Trigonal SnGe3Si6 from first principles

The starting structure is that of Si (Fd-3m), with 1/10 of the Si replaced by Sn and 3/10 of the Si replaced by Ge in one ordered arrangement.

Method
The geometry is from r2SCAN (our DFT code, 500 eV cutoff) under symmetry constraints. Single-point runs followed with the hybrid HSE06 (our DFT code). Values from PBEsol (our DFT code) and the machine-learned potential MACE-MPA-0 follow a separate relaxation.

Computing times, on virtual CPUs of a shared AMD EPYC server
Method | k-points | One run
r2SCAN (our DFT code) | 8×8×8 | 2.9 min on 1 CPU
r2SCAN (VASP) | 8×8×8 | not given
PBEsol (our DFT code) | 8×8×8 | 1.7 min on 1 CPU
rSCAN (VASP) | 8×8×8 | not given
HSE06 (our DFT code) | 4×4×4 | 78 s on 2 CPUs
HISS (our DFT code) | 4×4×4 | 73 s on 2 CPUs
MACE-MPA-0 | n/a | under 1 s on 1 CPU
One run is the wall time to compute the 10-atom cell from scratch, at fixed geometry with those k-points, plus any analysis of its bands, orbitals and charges, which differs between methods.

A review of the runs doubts the band gap from PBEsol (our DFT code), as a threshold in the analysis may have set a very small gap to zero, or decided whether a gap counts as direct.

Structure
data_SnGe3Si6
_symmetry_space_group_name_H-M 'R3m'
_symmetry_Int_Tables_number 160
_cell_length_a 3.974
_cell_length_b 3.974
_cell_length_c 48.78
_cell_angle_alpha 90
_cell_angle_beta 90
_cell_angle_gamma 120
loop_
_atom_site_label
_atom_site_fract_x
_atom_site_fract_y
_atom_site_fract_z
Si1 0 0 0.0549
Si2 0 0 0.4514
Si3 0 0 0.103
Si4 0 0 0.8503
Si5 0 0 0.247
Si6 0 0 0.8986
Ge1 0 0 0.5008
Ge2 0 0 0.6469
Ge3 0 0 0.2963
Sn1 0 0 0.7009

Properties
Method | Band gap (eV) | Formation energy (eV/atom) | Volume per atom (Å³) | Bulk modulus (GPa)
r2SCAN | 0.28 | 0.067 | 22.23 | n/a
HSE06 | 0.63 | n/a | n/a | n/a
PBEsol | 0.00 | 0.062 | 22.10 | n/a
MACE-MPA-0 | n/a | 0.058 | 22.63 | 74

Stability
At 0 K, MACE-MPA-0 finds no imaginary vibration in a supercell of 40 atoms. In r2SCAN it is unstable against its elements.